Orthorhombic PbHgSeTe from first principles

PbHgSeTe was derived from CdHgSeTe (Pmm2; itself made from CdTe by substitution) by replacing Cd by Zn, then replacing Zn by Pb.

Method
The geometry is from PBE (VASP, 450 eV cutoff) under symmetry constraints. Single-point runs followed with the hybrid PBE0 (VASP) and rSCAN (GPAW).

Computing times, on virtual CPUs of a shared server
Method | k-points | One run
PBE (VASP) | 7×7×5 | not given
rSCAN (GPAW) | 7×7×5 | 6.2 min on 2 CPUs
PBE0 (VASP) | 4×4×3 | not given
One run is the wall time to compute the 4-atom cell from scratch, at fixed geometry with those k-points, plus any analysis of its bands, orbitals and charges, which differs between methods.

A machine-learned potential finds that this structure, once disturbed, distorts and gains at least 53 meV per atom. The PBE0 k-mesh misses a band edge, which was reached by a step of 0.39 eV along the PBE bands. Spin-orbit coupling is left out of the properties listed below, though the crystal holds Hg, Pb and Te.

Structure
The crystal is orthorhombic, Pmm2 (No. 25), with a = 4.636 Å, b = 4.910 Å, c = 6.858 Å. Its sites are Se 1c (1/2, 0, 0.227); Pb 1d (1/2, 1/2, 0.476); Te 1b (0, 1/2, 0.786); Hg 1a (0, 0, 0.011). Hg has 2 Se at 2.75 and 2 Te at 2.90 Å.

Properties
Property | Method and value
Band gap (eV) | PBE gives 0.00, PBE0 gives 1.15, rSCAN gives 0.16
Formation energy (eV/atom) | PBE gives −0.208
Volume per atom (Å³) | PBE gives 39.03
Highest TO phonon at Γ (cm⁻¹) | PBE gives 127

It has no band gap in PBE. Local-orbital PBEsol+D3 in the program SIESTA has no result, as its relaxation didn't settle in 14 steps. The machine-learned potential PET-MAD-S 1.6 has no result, as it relaxes the crystal to another structure.